Crystal record: CoNi2Cu3 (Cm)

The starting structure is that of Cu (I4/mmm), with 1/6 of the Cu replaced by Co and 1/3 of the Cu replaced by Ni in one ordered arrangement.

How was it computed?
We optimised the atoms and lattice with plane-wave PBEsol in VASP, keeping the symmetry. We then ran r2SCAN (VASP) on the result. For comparison we relaxed it with the machine-learned potential PET-OMat-S.

Computing times, on virtual CPUs of a shared server
Method | k-points | One run
PBEsol (VASP) | 10×10×7 | 2.6 min on 8 CPUs
r2SCAN (VASP) | 10×10×7 | 17 min on 12 CPUs
PET-OMat-S | n/a | under 1 s on 1 CPU
One run is the wall time to compute the 6-atom cell from scratch, at fixed geometry with those k-points, plus any analysis of its bands, orbitals and charges, which differs between methods.

A machine-learned potential finds that this structure, once disturbed, distorts and gains at least 44 meV per atom. The density of states is a broadened average over interpolated bands, and can be 20% or more from the value at the Fermi level itself. The spins were started parallel, and another order may lie lower.

What does the calculation predict?
Property | Method and value
Formation energy (eV/atom) | PBEsol gives 0.158, PET-OMat-S gives 0.149
Spin moment per atom (μB) | PBEsol gives 0.39, r2SCAN gives 0.42
Volume per atom (Å³) | PBEsol gives 10.93, PET-OMat-S gives 11.36
Density of states at E_F (states/eV per atom) | PBEsol gives 1.31, r2SCAN gives 0.64

It has no band gap in PBEsol, and the states at the Fermi level are mainly Ni d and Co d.

What is known of its stability?
At 0 K, PET-OMat-S finds it unstable against strain. In PBEsol it is unstable against its elements.

Where are the atoms?
The crystal is monoclinic (Cm). Its primitive cell in POSCAR format:
CoNi2Cu3
1.0
3.3607 -2.034 -0.043
3.3607 2.034 -0.043
-0.2767 0 4.8009
Co Ni Cu
1 2 3
Direct
0.9979 0.9979 0.4917
0.0013 0.0013 0.9937
0.6677 0.6677 0.1791
0.6668 0.6668 0.678
0.334 0.334 0.8298
0.3323 0.3323 0.3276